Relaxed structures: HfNbMo2N4

The Nb and Hf atoms of HfNbMo2N4 were arranged in different patterns on the sites that they share. All patterns used one cell of 16 atoms with 4 of these sites, and the atoms and the lattice relaxed.

HfNbMo2N4 (P3m1), relaxed in PBEsol (Quantum ESPRESSO):
{"group": "P3m1", "cell": {"a": 2.959, "c": 10.904}, "sites": [["Hf", "1a", 0, 0, 0.1241], ["Mo", "1a", 0, 0, 0.626], ["Mo", "1b", "1/3", "2/3", 0.8745], ["N", "1c", "2/3", "1/3", 0.2557], ["N", "1c", "2/3", "1/3", 0.5065], ["N", "1c", "2/3", "1/3", 0.7481], ["N", "1c", "2/3", "1/3", 0.9877], ["Nb", "1b", "1/3", "2/3", 0.3775]]}

HfNbMo2N4 (P-3m1), P-3m1 order with 33% unlike pairs, relaxed in r2SCAN (VASP):
{"group": "P-3m1", "cell": {"a": 2.97, "c": 22.107}, "sites": [["Hf", "2d", "1/3", "2/3", 0.6877], ["Mo", "2d", "1/3", "2/3", 0.4372], ["Mo", "2d", "1/3", "2/3", 0.9383], ["N", "1a", 0, 0, 0], ["N", "1b", 0, 0, 0.5], ["N", "2c", 0, 0, 0.1214], ["N", "2c", 0, 0, 0.2471], ["N", "2c", 0, 0, 0.3803], ["Nb", "2d", "1/3", "2/3", 0.1861]]}

HfNbMo2N4 (P-3m1), P-3m1 order with 0% unlike pairs, relaxed in PBEsol (Quantum ESPRESSO):
{"group": "P-3m1", "cell": {"a": 2.959, "c": 21.806}, "sites": [["Hf", "2d", "1/3", "2/3", 0.4371], ["Mo", "2d", "1/3", "2/3", 0.1867], ["Mo", "2d", "1/3", "2/3", 0.6892], ["N", "1a", 0, 0, 0], ["N", "1b", 0, 0, 0.5], ["N", "2c", 0, 0, 0.1268], ["N", "2c", 0, 0, 0.2477], ["N", "2c", 0, 0, 0.3678], ["Nb", "2d", "1/3", "2/3", 0.9371]]}
